Relaxed structures: Au4AgCu2

One point defect at a time was put into Au4AgCu2: Ag-on-Cu antisite; Cu-on-Ag antisite; Au-on-Ag antisite. The perfect cell has 28 atoms. Its lattice was held, and the atoms relaxed.

Au4AgCu2 (Pbam), relaxed in r2SCAN:
{"group": "Pbam", "cell": {"a": 5.357, "b": 10.34, "c": 4.196}, "sites": [["Ag", "2b", 0, 0, 0.5], ["Au", "4g", 0.1831, 0.4043, 0], ["Au", "4h", 0.0776, 0.7252, 0.5], ["Cu", "4g", 0.1676, 0.1462, 0]]}

A neutral Ag-on-Cu antisite in Au4AgCu2 (Pbam), 28-atom cell, relaxed in r2SCAN:
28
Lattice="-5.3568 0 -4.1965 5.3568 0 -4.1965 0 -10.3397 0" pbc="T T T"
Ag -2.628 -5.141 -6.289
Au 0.407 -2.875 -6.306
Au -2.276 -2.304 -6.336
Ag -0.111 -0.038 -6.272
Au 2.334 -7.953 -6.231
Au -0.36 -7.419 -6.22
Au -1.71 -9.358 -4.196
Au 3.529 -9.442 -4.196
Ag -4.512 -8.823 -4.196
Cu 0.866 -8.835 -4.196
Cu -1.824 -6.698 -4.196
Cu 3.692 -6.724 -4.196
Au -4.364 -6.064 -4.196
Au 1.1 -6.146 -4.196
Au -0.925 -4.232 -4.196
Au 4.36 -4.172 -4.196
Cu -3.504 -3.64 -4.196
Cu 1.781 -3.646 -4.196
Cu -0.974 -1.571 -4.196
Cu 4.473 -1.528 -4.196
Au -3.658 -1.057 -4.196
Au 1.579 -1.022 -4.196
Au 2.334 -7.953 -2.162
Au -0.36 -7.419 -2.173
Ag -2.628 -5.141 -2.104
Au 0.407 -2.875 -2.087
Au -2.276 -2.304 -2.057
Ag -0.111 -0.038 -2.121

A neutral Ag-on-Cu antisite in Au4AgCu2 (Pbam), 28-atom cell, relaxed in PBEsol:
28
Lattice="-5.3279 0 -4.141 5.3279 0 -4.141 0 -10.2453 0" pbc="T T T"
Au 2.277 -7.864 -6.154
Au -0.401 -7.389 -6.153
Ag -2.622 -5.097 -6.212
Au 0.44 -2.83 -6.219
Au -2.227 -2.305 -6.244
Ag -0.097 -0.039 -6.181
Au 3.512 -9.311 -4.141
Au -1.715 -9.249 -4.141
Ag -4.487 -8.778 -4.141
Cu 0.854 -8.778 -4.141
Cu -1.814 -6.602 -4.141
Cu 3.63 -6.621 -4.141
Au 1.037 -6.107 -4.141
Au -4.362 -6.045 -4.141
Au -0.919 -4.157 -4.141
Au 4.364 -4.111 -4.141
Cu -3.491 -3.642 -4.141
Cu 1.789 -3.64 -4.141
Cu -0.935 -1.523 -4.141
Cu 4.459 -1.478 -4.141
Au -3.614 -1.07 -4.141
Au 1.624 -1.027 -4.141
Au 2.277 -7.864 -2.128
Au -0.401 -7.389 -2.129
Ag -2.622 -5.097 -2.07
Au 0.44 -2.83 -2.063
Ag -0.097 -0.039 -2.101
Au -2.227 -2.305 -2.038

A neutral Cu-on-Ag antisite in Au4AgCu2 (Pbam), 28-atom cell, relaxed in r2SCAN:
{"group": "C2/m", "cell": {"a": 10.714, "b": 8.393, "c": 10.34, "beta": 90.0}, "sites": [["Ag", "2b", 0, 0.5, 0], ["Ag", "4i", 0.2458, 0, 0.47], ["Au", "4i", 0.0152, 0, 0.7285], ["Au", "4i", 0.0537, 0.5, 0.7309], ["Au", "4i", 0.2119, 0.5, 0.2457], ["Au", "4i", 0.2178, 0, 0.1343], ["Au", "8j", 0.0938, 0.2638, 0.406], ["Au", "8j", 0.1525, 0.2192, 0.908], ["Cu", "2a", 0, 0, 0], ["Cu", "8j", 0.0839, 0.2568, 0.1507], ["Cu", "8j", 0.1595, 0.237, 0.6473]]}

A neutral Cu-on-Ag antisite in Au4AgCu2 (Pbam), 28-atom cell, relaxed in PBEsol:
{"group": "C2/m", "cell": {"a": 10.656, "b": 8.282, "c": 10.245, "beta": 90.0}, "sites": [["Ag", "2b", 0, 0.5, 0], ["Ag", "4i", 0.245, 0, 0.4723], ["Au", "4i", 0.0191, 0, 0.7285], ["Au", "4i", 0.0529, 0.5, 0.7305], ["Au", "4i", 0.2104, 0.5, 0.2455], ["Au", "4i", 0.2168, 0, 0.1442], ["Au", "8j", 0.0923, 0.263, 0.4053], ["Au", "8j", 0.1546, 0.2185, 0.908], ["Cu", "2a", 0, 0, 0], ["Cu", "8j", 0.082, 0.2571, 0.1492], ["Cu", "8j", 0.1622, 0.239, 0.647]]}

A neutral Au-on-Ag antisite in Au4AgCu2 (Pbam), 28-atom cell, relaxed in r2SCAN:
{"group": "C2/m", "cell": {"a": 10.714, "b": 8.393, "c": 10.34, "beta": 90.0}, "sites": [["Ag", "2b", 0, 0.5, 0], ["Ag", "4i", 0.2463, 0, 0.4991], ["Au", "2a", 0, 0, 0], ["Au", "4i", 0.0399, 0, 0.721], ["Au", "4i", 0.0403, 0.5, 0.7271], ["Au", "4i", 0.2093, 0.5, 0.2268], ["Au", "4i", 0.2106, 0, 0.2238], ["Au", "8j", 0.091, 0.2529, 0.4035], ["Au", "8j", 0.1593, 0.248, 0.903], ["Cu", "8j", 0.0833, 0.2482, 0.1445], ["Cu", "8j", 0.1669, 0.2511, 0.6452]]}

A neutral Au-on-Ag antisite in Au4AgCu2 (Pbam), 28-atom cell, relaxed in PBEsol:
{"group": "C2/m", "cell": {"a": 10.656, "b": 8.282, "c": 10.245, "beta": 90.0}, "sites": [["Ag", "2b", 0, 0.5, 0], ["Ag", "4i", 0.2474, 0, 0.4995], ["Au", "2a", 0, 0, 0], ["Au", "4i", 0.042, 0, 0.7233], ["Au", "4i", 0.0421, 0.5, 0.7275], ["Au", "4i", 0.2075, 0.5, 0.2273], ["Au", "4i", 0.2086, 0, 0.2253], ["Au", "8j", 0.0895, 0.2518, 0.4021], ["Au", "8j", 0.1607, 0.2486, 0.9016], ["Cu", "8j", 0.0823, 0.2488, 0.143], ["Cu", "8j", 0.168, 0.2509, 0.6434]]}
